Relaxed structures: Si6CGe5

Hydrostatic pressure was applied to Si6CGe5. The atoms and the lattice relaxed at each pressure.

Si6CGe5 (P3m1), unstable to distortion according to a learned potential, relaxed in PBE (GPAW):
{"group": "P3m1", "cell": {"a": 3.846, "c": 18.876}, "sites": [["C", "1b", "1/3", "2/3", 0.2876], ["Ge", "1a", 0, 0, 0.1393], ["Ge", "1a", 0, 0, 0.6178], ["Ge", "1b", "1/3", "2/3", 0.7916], ["Ge", "1c", "2/3", "1/3", 0.4441], ["Ge", "1c", "2/3", "1/3", 0.9655], ["Si", "1a", 0, 0, 0.0115], ["Si", "1a", 0, 0, 0.4894], ["Si", "1b", "1/3", "2/3", 0.1865], ["Si", "1b", "1/3", "2/3", 0.6633], ["Si", "1c", "2/3", "1/3", 0.3161], ["Si", "1c", "2/3", "1/3", 0.8373]]}

Si6CGe5 (P3m1), at 2 GPa, relaxed in PBE (GPAW):
{"group": "P3m1", "cell": {"a": 3.814, "c": 18.748}, "sites": [["C", "1b", "1/3", "2/3", 0.2881], ["Ge", "1a", 0, 0, 0.1392], ["Ge", "1a", 0, 0, 0.6176], ["Ge", "1b", "1/3", "2/3", 0.7915], ["Ge", "1c", "2/3", "1/3", 0.4439], ["Ge", "1c", "2/3", "1/3", 0.9654], ["Si", "1a", 0, 0, 0.0116], ["Si", "1a", 0, 0, 0.4894], ["Si", "1b", "1/3", "2/3", 0.1866], ["Si", "1b", "1/3", "2/3", 0.6634], ["Si", "1c", "2/3", "1/3", 0.316], ["Si", "1c", "2/3", "1/3", 0.8374]]}

Si6CGe5 (P3m1), at 4 GPa, relaxed in PBE (GPAW):
{"group": "P3m1", "cell": {"a": 3.785, "c": 18.634}, "sites": [["C", "1b", "1/3", "2/3", 0.2885], ["Ge", "1a", 0, 0, 0.1391], ["Ge", "1a", 0, 0, 0.6174], ["Ge", "1b", "1/3", "2/3", 0.7913], ["Ge", "1c", "2/3", "1/3", 0.4437], ["Ge", "1c", "2/3", "1/3", 0.9653], ["Si", "1a", 0, 0, 0.0117], ["Si", "1a", 0, 0, 0.4894], ["Si", "1b", "1/3", "2/3", 0.1867], ["Si", "1b", "1/3", "2/3", 0.6634], ["Si", "1c", "2/3", "1/3", 0.316], ["Si", "1c", "2/3", "1/3", 0.8375]]}

Si6CGe5 (P3m1), at 6 GPa, relaxed in PBE (GPAW):
{"group": "P3m1", "cell": {"a": 3.759, "c": 18.531}, "sites": [["C", "1b", "1/3", "2/3", 0.2889], ["Ge", "1a", 0, 0, 0.1391], ["Ge", "1a", 0, 0, 0.6172], ["Ge", "1b", "1/3", "2/3", 0.7912], ["Ge", "1c", "2/3", "1/3", 0.4434], ["Ge", "1c", "2/3", "1/3", 0.9652], ["Si", "1a", 0, 0, 0.0118], ["Si", "1a", 0, 0, 0.4894], ["Si", "1b", "1/3", "2/3", 0.1869], ["Si", "1b", "1/3", "2/3", 0.6634], ["Si", "1c", "2/3", "1/3", 0.3159], ["Si", "1c", "2/3", "1/3", 0.8376]]}
